Relaxed structures: WMoS2Se2

A uniaxial stress strained WMoS2Se2 along [11-20]. Positive strain is tensile. The atoms and the rest of the lattice relaxed, so that the only stress is the imposed one.

WMoS2Se2 (P3m1), -1% uniaxial strain along [11-20], relaxed in PBE+D3(BJ) (VASP):
{"group": "Cm", "cell": {"a": 5.577, "b": 3.182, "c": 12.421, "beta": 90.0}, "sites": [["Mo", "2a", 0.1669, 0.5, 0.2552], ["S", "2a", 0.1657, 0.5, 0.8791], ["S", "2a", 0.3343, 0, 0.3785], ["Se", "2a", 0.1657, 0.5, 0.6155], ["Se", "2a", 0.3343, 0, 0.1169], ["W", "2a", 0.3332, 0, 0.7547]]}

WMoS2Se2 (P3m1), +1% uniaxial strain along [11-20], relaxed in PBE+D3(BJ) (VASP):
{"group": "Cm", "cell": {"a": 5.555, "b": 3.246, "c": 12.385, "beta": 90.0}, "sites": [["Mo", "2a", 0.3335, 0, 0.2552], ["S", "2a", 0.1677, 0.5, 0.3782], ["S", "2a", 0.3323, 0, 0.8787], ["Se", "2a", 0.1676, 0.5, 0.1173], ["Se", "2a", 0.3324, 0, 0.6159], ["W", "2a", 0.1665, 0.5, 0.7547]]}

WMoS2Se2 (P3m1), +2% uniaxial strain along [11-20], relaxed in PBE+D3(BJ) (VASP):
{"group": "Cm", "cell": {"a": 5.543, "b": 3.278, "c": 12.367, "beta": 90.0}, "sites": [["Mo", "2a", 0.3338, 0, 0.2552], ["S", "2a", 0.1688, 0.5, 0.378], ["S", "2a", 0.3312, 0, 0.8785], ["Se", "2a", 0.1687, 0.5, 0.1174], ["Se", "2a", 0.3313, 0, 0.6161], ["W", "2a", 0.1662, 0.5, 0.7547]]}

WMoS2Se2 (P3m1), +2% uniaxial strain along [11-20], other dimensions held, relaxed in PBE+D3(BJ) (VASP):
{"group": "Cm", "cell": {"a": 5.566, "b": 3.278, "c": 12.403, "beta": 90.0}, "sites": [["Mo", "2a", 0.3337, 0, 0.2551], ["S", "2a", 0.1683, 0.5, 0.3775], ["S", "2a", 0.3316, 0, 0.878], ["Se", "2a", 0.1682, 0.5, 0.1179], ["Se", "2a", 0.3318, 0, 0.6167], ["W", "2a", 0.1664, 0.5, 0.7547]]}
